Relaxed structures: TiTaMoIr

Films of TiTaMoIr with (110) faces were cut to different thicknesses. Each has the bulk's composition, and bare surfaces. The in-plane lattice was held at the bulk's, and all atoms relaxed.

TiTaMoIr (F-43m), relaxed in r2SCAN+SOC:
{"group": "F-43m", "cell": {"a": 6.306}, "sites": [["Ir", "4d", 0.25, 0.25, 0.75], ["Mo", "4c", 0.25, 0.25, 0.25], ["Ta", "4b", 0, 0, 0.5], ["Ti", "4a", 0, 0, 0]]}

The (110) surface of TiTaMoIr (F-43m), 4.4 Å film, relaxed in r2SCAN:
8
Lattice="6.3059 0 0 0 4.459 0 0 0 15.216" pbc="T T F"
Ir 1.562 0 6.647
Mo 4.728 0 6.554
Ta 0.053 2.229 6.589
Ti 3.115 2.229 6.551
Ta 3.206 0 8.627
Ir 4.715 2.229 8.569
Ti 6.268 0 8.665
Mo 1.575 2.229 8.662

The (110) surface of TiTaMoIr (F-43m), 4.4 Å film, relaxed in PBEsol:
8
Lattice="6.2677 0 0 0 4.432 0 0 0 15.216" pbc="T T F"
Ir 1.554 0 6.641
Mo 4.697 0 6.573
Ta 0.05 2.216 6.586
Ti 3.1 2.216 6.564
Ta 3.184 0 8.63
Mo 1.563 2.216 8.643
Ir 4.688 2.216 8.575
Ti 6.234 0 8.652

The (110) surface of TiTaMoIr (F-43m), 4.4 Å film, relaxed in r2SCAN+SOC:
8
Lattice="6.3056 0 0 0 4.4587 0 0 0 15.216" pbc="T T F"
Mo 4.732 0 6.548
Ti 3.114 2.229 6.547
Ta 0.054 2.229 6.586
Ir 1.559 0 6.65
Ta 3.207 0 8.63
Ir 4.712 2.229 8.566
Ti 6.266 0 8.669
Mo 1.579 2.229 8.668

The (110) surface of TiTaMoIr (F-43m), 6.6 Å film, relaxed in r2SCAN:
12
Lattice="6.3059 0 0 0 4.459 0 0 0 17.432" pbc="T T F"
Mo 4.734 0 6.528
Ta 0.028 2.229 6.537
Ti 3.129 2.229 6.49
Ir 1.566 0 6.65
Ta 3.19 0 8.716
Ti 6.281 0 8.716
Mo 1.565 2.229 8.716
Ir 4.732 2.229 8.716
Ir 1.566 0 10.782
Mo 4.734 0 10.904
Ta 0.028 2.229 10.895
Ti 3.129 2.229 10.941

The (110) surface of TiTaMoIr (F-43m), 6.6 Å film, relaxed in PBEsol:
12
Lattice="6.2677 0 0 0 4.432 0 0 0 17.432" pbc="T T F"
Mo 4.707 0 6.542
Ti 3.115 2.216 6.509
Ta 0.024 2.216 6.551
Ir 1.556 0 6.656
Ta 3.17 0 8.716
Ti 6.239 0 8.716
Mo 1.557 2.216 8.716
Ir 4.702 2.216 8.716
Ir 1.556 0 10.776
Mo 4.707 0 10.89
Ta 0.024 2.216 10.881
Ti 3.115 2.216 10.923

The (110) surface of TiTaMoIr (F-43m), 6.6 Å film, relaxed in r2SCAN+SOC:
12
Lattice="6.3056 0 0 0 4.4587 0 0 0 17.432" pbc="T T F"
Mo 4.735 0 6.527
Ta 0.027 2.229 6.536
Ti 3.128 2.229 6.488
Ir 1.565 0 6.65
Ta 3.19 0 8.716
Ti 6.281 0 8.716
Mo 1.567 2.229 8.716
Ir 4.731 2.229 8.716
Ir 1.565 0 10.782
Mo 4.735 0 10.905
Ta 0.027 2.229 10.896
Ti 3.128 2.229 10.944

The (110) surface of TiTaMoIr (F-43m), 8.9 Å film, relaxed in r2SCAN:
16
Lattice="6.3059 0 0 0 4.459 0 0 0 19.6479" pbc="T T F"
Mo 4.734 0 6.528
Ta 0.027 2.229 6.538
Ti 3.139 2.229 6.495
Ir 1.564 0 6.631
Ta 3.167 0 8.679
Ti 6.295 0 8.683
Mo 1.571 2.229 8.721
Ir 4.728 2.229 8.707
Ir 1.575 0 10.941
Mo 4.724 0 10.927
Ta 0.014 2.229 10.969
Ti 3.142 2.229 10.965
Ir 4.717 2.229 13.017
Ta 3.18 0 13.11
Mo 1.581 2.229 13.12
Ti 6.292 0 13.153

The (110) surface of TiTaMoIr (F-43m), 8.9 Å film, relaxed in PBEsol:
16
Lattice="6.2677 0 0 0 4.432 0 0 0 19.6479" pbc="T T F"
Ti 3.123 2.216 6.521
Ir 1.555 0 6.639
Mo 4.706 0 6.552
Ta 0.025 2.216 6.558
Ta 3.146 0 8.689
Ti 6.254 0 8.69
Mo 1.562 2.216 8.724
Ir 4.699 2.216 8.72
Ir 1.565 0 10.928
Mo 4.696 0 10.924
Ta 0.013 2.216 10.959
Ti 3.12 2.216 10.958
Ir 4.689 2.216 13.009
Ta 3.159 0 13.09
Ti 6.257 0 13.127
Mo 1.573 2.216 13.096

The (110) surface of TiTaMoIr (F-43m), 8.9 Å film, relaxed in r2SCAN+SOC:
16
Lattice="6.3056 0 0 0 4.4587 0 0 0 19.6479" pbc="T T F"
Mo 4.736 0 6.528
Ta 0.027 2.229 6.536
Ti 3.136 2.229 6.492
Ir 1.563 0 6.631
Ta 3.166 0 8.68
Ti 6.294 0 8.684
Mo 1.572 2.229 8.721
Ir 4.728 2.229 8.706
Ir 1.575 0 10.942
Mo 4.724 0 10.927
Ta 0.014 2.229 10.968
Ti 3.141 2.229 10.964
Ir 4.716 2.229 13.017
Ta 3.18 0 13.112
Mo 1.583 2.229 13.12
Ti 6.289 0 13.156
